Relaxed structures: Co3NiSi8

One point defect at a time was put into Co3NiSi8: Si vacancy (site 4 of 4); Co-on-Si antisite (site 4 of 4). The perfect cell has 36 atoms. Its lattice was held, and the atoms relaxed.

Co3NiSi8 (C2/m), relaxed in PBEsol (VASP):
{"group": "C2/m", "cell": {"a": 6.513, "b": 3.76, "c": 12.511, "beta": 99.99}, "sites": [["Co", "2a", 0, 0, 0], ["Co", "4i", 0.2498, 0, 0.7492], ["Ni", "2d", 0, 0.5, 0.5], ["Si", "4i", 0.0618, 0, 0.1857], ["Si", "4i", 0.064, 0.5, 0.6917], ["Si", "4i", 0.1875, 0.5, 0.0626], ["Si", "4i", 0.1886, 0, 0.5656]]}

A neutral Si vacancy (site 4 of 4) in Co3NiSi8 (C2/m), 36-atom cell, relaxed in PBEsol (VASP):
35
Lattice="5.6403 -3.2564 0 5.6403 3.2564 0 -1.8801 1.0855 12.3209" pbc="T T T"
Si 3.756 -2.169 0.769
Si 1.88 1.081 0.784
Si 5.643 1.088 0.784
Si -0.007 0.004 2.29
Si 3.766 0.004 2.291
Si 7.52 -0.007 2.291
Co 3.747 -2.163 3.1
Co 1.88 1.073 3.11
Co 5.651 1.092 3.11
Si 1.88 -1.085 3.832
Si 5.639 -1.087 3.804
Si 3.761 2.173 3.804
Si 3.753 -2.167 5.376
Si 1.88 1.076 5.382
Si 5.649 1.09 5.382
Ni 5.64 -1.087 6.143
Ni 3.761 2.173 6.143
Ni 1.882 -1.086 6.259
Si -0.012 0.007 6.955
Si 3.775 0.009 6.952
Si 7.52 -0.018 6.952
Si 5.64 -1.086 8.513
Si 3.761 2.171 8.513
Co 0.106 -0.061 9.209
Co 3.655 -0.061 9.204
Co 7.521 0.122 9.204
Si 3.835 -2.214 10.01
Si 5.566 1.041 10.006
Si 1.881 1.172 10.006
Si 0.018 -0.01 11.543
Si 3.742 -0.01 11.539
Si 7.52 0.021 11.539
Co -1.863 1.076 12.313
Co 1.882 1.111 12.313
Co 5.62 1.071 12.313

A neutral Co-on-Si antisite (site 4 of 4) in Co3NiSi8 (C2/m), 36-atom cell, spin-polarized, relaxed in PBEsol (VASP):
36
Lattice="5.6403 -3.2564 0 5.6403 3.2564 0 -1.8801 1.0855 12.3209" pbc="T T T"
Si 3.76 -2.171 0.779
Si 1.88 1.086 0.772
Si 5.64 1.085 0.772
Si -0.002 0.001 2.286
Si 3.76 -0.003 2.286
Si 7.523 0.002 2.286
Co 3.762 -2.172 3.095
Co 1.88 1.088 3.086
Co 5.638 1.084 3.086
Si 1.879 -1.085 3.794
Si 5.641 -1.085 3.809
Si 3.76 2.17 3.809
Si 1.88 1.107 5.35
Si 5.622 1.075 5.35
Si 3.779 -2.182 5.355
Ni 1.88 -1.085 6.112
Ni 5.641 -1.085 6.188
Ni 3.76 2.17 6.188
Si 0.039 -0.023 6.979
Si 3.721 -0.023 6.979
Si 7.52 0.045 6.979
Co 1.88 -1.085 8.477
Si 5.64 -1.086 8.545
Si 3.76 2.171 8.545
Co 0.021 -0.012 9.238
Co 3.74 -0.012 9.238
Co 7.521 0.024 9.238
Si 3.767 -2.175 10.009
Si 1.88 1.094 10.008
Si 5.633 1.081 10.008
Si -0.012 0.007 11.561
Si 3.772 0.007 11.56
Si 7.52 -0.013 11.56
Co 3.754 -2.168 12.312
Co 1.88 1.079 12.311
Co 5.646 1.089 12.311
